Relaxed structures: Ag2CuPO4

One point defect at a time was put into Ag2CuPO4: O vacancy (site 3 of 4); Cu vacancy; Ag vacancy (5-fold site). The perfect cell has 32 atoms. Its lattice was held, and the atoms relaxed.

Ag2CuPO4 (P1), relaxed in r2SCAN (VASP):
32
Lattice="5.3963 4.8989 -0.0762 -2.1539 7.0179 4.1499 6.8085 -2.8175 4.171" pbc="T T T"
O 3.818 1.692 1.016
O 1.082 2.884 1.512
O 6.021 2.875 1.48
Ag 2.72 4.984 1.916
Ag 2.262 0.075 1.96
P 4.759 2.263 2.098
P 5.217 7.171 2.054
O 8.961 3.289 2.925
O 4.48 8.207 2.915
O 5.275 1.083 2.997
O 4.023 3.299 2.958
O 0.794 6.001 2.986
O 5.732 5.991 2.954
Ag 7.272 2.066 4.12
Ag 2.791 6.984 4.109
Ag 7.73 6.974 4.076
Ag 3.249 11.892 4.066
Cu 9.107 0.199 4.242
Cu 4.626 5.117 4.231
Cu 4.169 0.209 4.275
Cu -0.313 5.126 4.264
O 11.084 3.783 5.144
O 6.603 8.701 5.134
O 6.145 3.792 5.177
O 8.348 4.975 5.64
O 3.41 4.984 5.673
Ag 4.59 2.175 6.12
Ag 5.047 7.084 6.077
P 7.544 9.271 6.215
P 7.087 4.363 6.258
O 6.35 5.399 7.119
O 8.06 8.092 7.114

A neutral O vacancy (site 3 of 4) in Ag2CuPO4 (P1), 32-atom cell, relaxed in r2SCAN (VASP):
31
Lattice="5.3963 4.8989 -0.0762 -2.1539 7.0179 4.1499 6.8085 -2.8175 4.171" pbc="T T T"
Ag 5.444 4.843 -0.006
O 1.05 2.848 1.515
O 6.178 2.814 1.474
P 4.912 2.027 1.907
Ag 2.753 4.956 1.927
Ag 2.271 0.088 2.05
P 5.183 7.156 2.086
O 3.899 3.03 2.484
O 8.993 3.254 2.962
O 5.696 5.953 2.964
O 0.947 6.109 2.993
O 4.481 8.182 2.975
O 5.405 1.077 3.074
Ag 2.439 2.18 4.041
Ag 7.291 2.118 4.097
Cu 9.053 0.192 4.236
Cu 4.561 5.197 4.249
Cu 4.201 0.212 4.266
Cu -0.16 5.161 4.262
Ag 2.188 7.528 4.353
O 6.682 8.675 5.144
O 11.037 3.775 5.181
O 6.089 3.695 5.274
O 8.213 5.062 5.49
O 3.445 4.996 5.714
Ag 5.093 7.083 6.045
Ag 4.571 2.099 6.229
P 7.069 4.38 6.233
P 7.597 9.256 6.246
O 6.34 5.393 7.133
O 8.09 8.073 7.163

A neutral O vacancy (site 3 of 4) in Ag2CuPO4 (P1), 32-atom cell, relaxed in PBEsol (VASP):
31
Lattice="5.3386 4.898 -0.1094 -2.1287 6.9849 4.0773 6.726 -2.8349 4.1485" pbc="T T T"
Ag 5.391 4.796 0.006
O 6.061 2.84 1.451
O 0.986 2.907 1.455
Ag 2.4 0.222 1.884
P 4.818 1.988 1.881
Ag 2.745 4.919 1.889
P 5.101 7.136 2.005
O 3.773 2.975 2.478
O 8.851 3.272 2.894
O 5.672 5.946 2.885
O 0.929 6.031 2.94
O 4.346 8.14 2.909
O 5.354 1.054 3.067
Ag 2.386 2.087 4.046
Ag 7.222 2.138 4.035
Cu 4.148 0.177 4.24
Cu 8.938 0.192 4.179
Cu -0.168 5.131 4.23
Cu 4.524 5.21 4.163
Ag 2.394 7.406 4.214
O 6.558 8.601 5.029
O 10.874 3.697 5.079
O 5.997 3.694 5.183
O 8.156 5.033 5.479
O 3.387 4.969 5.588
Ag 5.041 7.035 6.013
Ag 4.554 2.11 6.128
P 7.489 9.217 6.119
P 6.986 4.334 6.189
O 6.246 5.343 7.11
O 8.013 8.043 7.052

A neutral Cu vacancy in Ag2CuPO4 (P1), 32-atom cell, spin-polarized, relaxed in r2SCAN (VASP):
31
Lattice="5.3963 4.8989 -0.0762 -2.1539 7.0179 4.1499 6.8085 -2.8175 4.171" pbc="T T T"
Ag 5.385 4.877 -0.006
O 3.921 1.622 1.09
O 6.039 2.947 1.532
O 0.941 3.075 1.464
Ag 2.272 0.211 1.828
Ag 2.734 4.801 1.878
P 5.196 7.261 2.084
P 4.829 2.223 2.154
O 8.931 3.362 2.9
O 0.78 5.95 2.911
O 4.04 3.232 3.031
O 5.801 6.087 2.951
O 4.404 8.209 3.023
O 5.403 1.092 3.084
Ag 2.745 6.942 4.028
Ag 7.474 1.969 4.127
Ag 7.769 6.966 4.12
Cu 4.702 5.016 4.152
Cu 9.612 5.011 4.193
Cu 5.112 9.97 4.193
O 6.062 3.686 5.133
O 6.589 8.712 5.168
O 11.007 3.796 5.252
O 8.198 4.99 5.527
O 3.292 5.197 5.49
Ag 5.173 7.037 6.146
P 6.998 4.293 6.204
P 7.568 9.362 6.19
Ag 4.476 2.128 6.256
O 6.239 5.272 7.097
O 8.183 8.285 7.09

A neutral Ag vacancy (5-fold site) in Ag2CuPO4 (P1), 32-atom cell, spin-polarized, relaxed in r2SCAN (VASP):
31
Lattice="5.3963 4.8989 -0.0762 -2.1539 7.0179 4.1499 6.8085 -2.8175 4.171" pbc="T T T"
O 3.823 1.681 1.031
O 5.987 2.971 1.403
O 1.05 2.96 1.486
Ag 2.818 5.017 1.79
Ag 2.231 0.051 1.951
P 5.205 7.198 2.031
P 4.783 2.304 2.071
O 4.019 3.313 2.95
O 8.948 3.278 2.935
O 5.746 6.018 2.919
O 5.324 1.142 2.989
O 0.85 5.998 2.989
O 4.494 8.224 2.955
Ag 2.354 2.088 4.14
Ag 2.813 6.973 4.111
Cu 9.119 0.126 4.202
Ag 7.298 2.091 4.15
Cu 4.655 5.078 4.197
Cu 5.149 9.884 4.153
Cu 4.211 0.208 4.265
O 11.045 3.852 5.149
O 6.545 8.657 5.179
O 6.092 3.772 5.261
O 3.327 5.007 5.584
O 8.28 5.003 5.578
Ag 4.54 2.201 6.22
Ag 5.006 6.952 6.216
P 7.533 9.253 6.222
P 7.078 4.365 6.299
O 8.077 8.092 7.103
O 6.383 5.369 7.209

A neutral Ag vacancy (5-fold site) in Ag2CuPO4 (P1), 32-atom cell, spin-polarized, relaxed in PBEsol (VASP):
31
Lattice="5.3386 4.898 -0.1094 -2.1287 6.9849 4.0773 6.726 -2.8349 4.1485" pbc="T T T"
O 3.752 1.651 0.99
O 1.021 2.958 1.438
O 5.907 2.995 1.374
Ag 2.785 4.999 1.786
Ag 2.259 0.04 1.975
P 4.719 2.288 2.039
P 5.13 7.162 1.967
O 5.709 5.976 2.85
O 8.819 3.241 2.918
O 3.927 3.286 2.934
O 0.843 6.001 2.932
O 4.411 8.186 2.908
O 5.288 1.117 2.954
Ag 2.351 2.037 4.129
Ag 7.237 2.045 4.133
Cu 4.609 5.047 4.123
Ag 2.803 6.929 4.059
Cu 9.021 0.114 4.151
Cu 4.181 0.177 4.215
Cu -0.264 5.036 4.173
O 6.466 8.606 5.042
O 10.879 3.775 5.062
O 5.996 3.723 5.151
O 3.296 5.002 5.514
O 8.183 4.996 5.473
Ag 4.997 6.977 6.05
P 7.452 9.198 6.108
Ag 4.53 2.153 6.155
P 6.978 4.347 6.201
O 8.02 8.028 6.985
O 6.258 5.364 7.093
